Sr2Zn3Ge (R-3m)

This crystal was modelled from Sr2Pd3Ge (R-3m) by replacing Pd by Zn.

The geometry is from PBEsol (our DFT code, 420 eV cutoff) under symmetry constraints. Values from the machine-learned potential SevenNet-l3i5 follow a separate relaxation.

Computing times, on virtual CPUs of a shared AMD EPYC server
Method | k-points | One run
PBEsol (our DFT code) | 8×8×8 | 32 s on 1 CPU
r2SCAN (our DFT code) | 8×8×8 | 61 s on 1 CPU
rMS-RPBEl (VASP) | 8×8×8 | not given
HSE06 (our DFT code) | 7×7×7 | 57 s on 6 CPUs
HISS (our DFT code) | 7×7×7 | 51 s on 6 CPUs
SevenNet-l3i5 | n/a | under 1 s on 1 CPU
One run is the wall time to compute the 6-atom cell from scratch, at fixed geometry with those k-points, plus any analysis of its bands, orbitals and charges, which differs between methods.

PBEsol: This metal's shear constants change too much with the k-mesh or smearing to give. The plasma energy is the unscreened one, from the bands' slopes on the Fermi surface, which was sampled on a fine grid of its own, and not on the k-mesh. It is not the plasmon's energy, which is shifted by transitions between bands. Among metals that have been measured, Drude fits to optical data mostly come within 10% of such values for simple and noble metals. They are up to about 40% lower for transition metals and their compounds, and lower still for strongly correlated ones. The mean over directions is a root mean square. The resistivity is only the part that phonons cause in a perfect, ordered crystal, by the Boltzmann equation with harmonic phonons and no thermal expansion. In tests, half of 74 compounds measured 1.1 to 2 times r2SCAN's value, or 1.2 to 2.1 times PBEsol's, in part from their defects. A quarter measured more, carbides often several times as much, and a few about a third less than was computed. The mean over directions is the inverse of the mean conductivity, and is near a polycrystal's value.

The crystal is trigonal (R-3m). Its primitive cell in fractional coordinates:
a, b, c = 5.744, 5.744, 5.744 Å; α, β, γ = 57.91°, 57.91°, 57.91°
Ge 0 0 0
Sr 0.3725 0.3725 0.3725
Sr 0.6275 0.6275 0.6275
Zn 0 0 0.5
Zn 0.5 0 0
Zn 0 0.5 0

Formation energy (eV/atom): PBEsol gives −0.270, SevenNet-l3i5 gives −0.310
Volume per atom (Å³): PBEsol gives 21.26, SevenNet-l3i5 gives 23.12
Resistivity from phonons at 300 K (mean over directions), in μΩ cm: PBEsol gives 36.5
Drude plasma energy (mean over directions), in eV: PBEsol gives 5.32

It has no band gap in PBEsol. It has none in HSE06 or HISS either.

At 0 K, PBEsol finds no imaginary vibration in a supercell of 48 atoms, though r2SCAN in our DFT code finds an imaginary vibration in a supercell of 48 atoms, which may only come from too few k-points.